Monoclinic Ta2P3 from first principles

Ta2P3 was modelled from W2P3 (C2/m) by replacing W by Ta.

We optimised the atoms and lattice with plane-wave r2SCAN in our DFT code, keeping the symmetry. We then ran RPA@r2SCAN (VASP) on the result. For comparison we relaxed it with the hybrid HSE06 (our DFT code) and PBEsol (our DFT code).

Computing times, on virtual CPUs of a shared AMD EPYC server
Method | k-points | One run
r2SCAN (our DFT code) | 11×11×11 | 3 min on 2 CPUs
r2SCAN (VASP) | 11×11×11 | not given
PBEsol (our DFT code) | 11×11×11 | 99 s on 2 CPUs
mBEEF (VASP) | 11×11×11 | not given
r2SCAN+rVV10 (our DFT code) | 11×11×11 | 1.9 min on 8 CPUs
HSE06 (our DFT code) | 10×10×10 | 1.9 min on 16 CPUs
RPA@r2SCAN (VASP) | n/a | not given
One run is the wall time to compute the 10-atom cell from scratch, at fixed geometry with those k-points, plus any analysis of its bands, orbitals and charges, which differs between methods. The RPA's time for a cell covers about twenty starts of its program, on the primitive cell and several k-meshes, which count as one run.

The formation energy's elemental references include orthorhombic P. The RPA's numerical error is about 5 meV per atom in a crystal with a clear gap and 15 in one without, or at times three times that, so it doesn't resolve smaller differences. HSE06 tends to make a metal's bands too wide and its moments too large, so a GGA is often nearer to measurement. The density of states is a broadened average over interpolated bands, and can be 20% or more from the value at the Fermi level itself.

The crystal is monoclinic (C2/m). Its primitive cell in POSCAR format:
Ta2P3
1.0
0 -3.3973 0
-6.5988 1.6986 -0.0102
-1.1585 1.6986 -7.8624
P Ta
6 4
Direct
0.8979 0.6111 0.1847
0.1021 0.3889 0.8153
0.6415 0.7378 0.5452
0.3585 0.2622 0.4548
0.5942 0.0658 0.1225
0.4058 0.9342 0.8775
0.8642 0.0786 0.6498
0.1358 0.9214 0.3502
0.7582 0.6514 0.8651
0.2418 0.3486 0.1349

Method | Formation energy (eV/atom) | Volume per atom (Å³) | Density of states at E_F (states/eV per atom)
r2SCAN | −0.653 | 17.62 | 0.45
HSE06 | −0.668 | 17.34 | 0.38
PBEsol | −0.637 | 16.80 | 0.46
RPA@r2SCAN | −0.607 | n/a | n/a

It has no band gap in r2SCAN, and the states at the Fermi level are mainly Ta d. It has none in HSE06 either.

At 0 K, the machine-learned potential PET-OMat-S finds no imaginary vibration in a supercell of 80 atoms.